Relaxed structures: ScNiP

Films of ScNiP with (100) faces were cut to different thicknesses. Each has the bulk's composition, and bare surfaces. The in-plane lattice was held at the bulk's, and all atoms relaxed.

ScNiP (Pnma), relaxed in r2SCAN (VASP):
{"group": "Pnma", "cell": {"a": 6.333, "b": 3.734, "c": 7.038}, "sites": [["Ni", "4c", 0.1406, 0.25, 0.439], ["P", "4c", 0.2329, 0.75, 0.6172], ["Sc", "4c", 0.0196, 0.25, 0.814]]}

ScNiP (Pnma), relaxed in PBEsol (VASP):
{"group": "Pnma", "cell": {"a": 6.269, "b": 3.702, "c": 7.008}, "sites": [["Ni", "4c", 0.1401, 0.25, 0.4395], ["P", "4c", 0.2325, 0.75, 0.6186], ["Sc", "4c", 0.02, 0.25, 0.8155]]}

The (100) surface of ScNiP (Pnma), 6.3 Å film, relaxed in r2SCAN (VASP):
12
Lattice="3.734 0 0 0 7.037 0 0 0 19.0494" pbc="T T F"
P 0.933 0.466 6.676
Ni 2.8 6.703 7.455
Sc 2.8 2.185 7.596
Sc 0.933 5.015 8.019
Ni 0.933 0.495 9.056
P 0.933 2.728 9.422
P 2.8 6.247 9.628
Ni 2.8 4.013 9.993
Sc 2.8 1.496 11.03
Sc 0.933 5.704 11.453
Ni 0.933 3.185 11.594
P 2.8 3.985 12.373

The (100) surface of ScNiP (Pnma), 6.3 Å film, relaxed in PBEsol (VASP):
12
Lattice="3.7016 0 0 0 7.0078 0 0 0 19.0494" pbc="T T F"
P 0.925 0.481 6.682
Ni 2.776 6.672 7.461
Sc 2.776 2.182 7.623
Sc 0.925 4.981 8.032
Ni 0.925 0.49 9.051
P 0.925 2.713 9.426
P 2.776 6.217 9.623
Ni 2.776 3.994 9.999
Sc 2.776 1.477 11.017
Sc 0.925 5.686 11.426
Ni 0.925 3.169 11.588
P 2.776 3.985 12.367

The (100) surface of ScNiP (Pnma), 9.4 Å film, relaxed in r2SCAN (VASP):
18
Lattice="3.734 0 0 0 7.037 0 0 0 22.1837" pbc="T T F"
P 0.933 0.484 6.632
Ni 2.8 6.648 7.35
Sc 2.8 2.153 7.631
Sc 0.933 4.956 7.923
Ni 0.933 0.477 8.987
P 0.933 2.758 9.508
P 2.8 6.141 9.472
Ni 2.8 3.932 10.156
Sc 2.8 1.356 10.913
Sc 0.933 5.681 11.271
Ni 0.933 3.105 12.028
P 0.933 0.896 12.712
P 2.8 4.279 12.676
Ni 2.8 6.56 13.196
Sc 2.8 2.081 14.26
Sc 0.933 4.884 14.552
Ni 0.933 0.389 14.834
P 2.8 6.553 15.551

The (100) surface of ScNiP (Pnma), 9.4 Å film, relaxed in PBEsol (VASP):
18
Lattice="3.7016 0 0 0 7.0078 0 0 0 22.1837" pbc="T T F"
P 0.925 0.506 6.659
Ni 2.776 6.626 7.376
Sc 2.776 2.157 7.69
Sc 0.925 4.92 7.968
Ni 0.925 0.472 8.997
P 0.925 2.739 9.54
P 2.776 6.114 9.491
Ni 2.776 3.917 10.18
Sc 2.776 1.339 10.916
Sc 0.925 5.669 11.268
Ni 0.925 3.091 12.004
P 2.776 4.268 12.644
P 0.925 0.894 12.693
Ni 2.776 6.536 13.187
Sc 2.776 2.087 14.216
Sc 0.925 4.851 14.494
Ni 0.925 0.382 14.808
P 2.776 6.502 15.525

The (100) surface of ScNiP (Pnma), 12.5 Å film, relaxed in r2SCAN (VASP):
24
Lattice="3.734 0 0 0 7.037 0 0 0 25.3179" pbc="T T F"
P 0.933 0.511 6.608
Ni 2.8 6.666 7.324
Sc 2.8 2.167 7.626
Sc 0.933 4.973 7.908
Ni 0.933 0.498 8.954
P 2.8 6.165 9.449
P 0.933 2.761 9.504
Ni 2.8 3.951 10.132
Sc 2.8 1.349 10.927
Sc 0.933 5.724 11.232
Ni 0.933 3.108 11.975
P 2.8 4.349 12.554
P 0.933 0.831 12.764
Ni 2.8 6.626 13.343
Sc 2.8 2.205 14.086
Sc 0.933 4.868 14.391
Ni 0.933 0.432 15.186
P 2.8 6.28 15.814
P 0.933 2.646 15.869
Ni 2.8 4.016 16.364
Sc 2.8 1.455 17.41
Sc 0.933 5.686 17.692
Ni 0.933 3.148 17.994
P 2.8 4.03 18.71

The (100) surface of ScNiP (Pnma), 12.5 Å film, relaxed in PBEsol (VASP):
24
Lattice="3.7016 0 0 0 7.0078 0 0 0 25.3179" pbc="T T F"
P 0.925 0.529 6.649
Ni 2.776 6.643 7.368
Sc 2.776 2.167 7.699
Sc 0.925 4.934 7.97
Ni 0.925 0.487 8.981
P 0.925 2.739 9.549
P 2.776 6.135 9.486
Ni 2.776 3.934 10.165
Sc 2.776 1.332 10.95
Sc 0.925 5.71 11.253
Ni 0.925 3.096 11.967
P 2.776 4.34 12.553
P 0.925 0.836 12.765
Ni 2.776 6.6 13.35
Sc 2.776 2.207 14.065
Sc 0.925 4.836 14.368
Ni 0.925 0.43 15.153
P 0.925 2.631 15.831
P 2.776 6.242 15.768
Ni 2.776 3.991 16.337
Sc 2.776 1.43 17.348
Sc 0.925 5.671 17.619
Ni 0.925 3.139 17.95
P 2.776 4.033 18.668
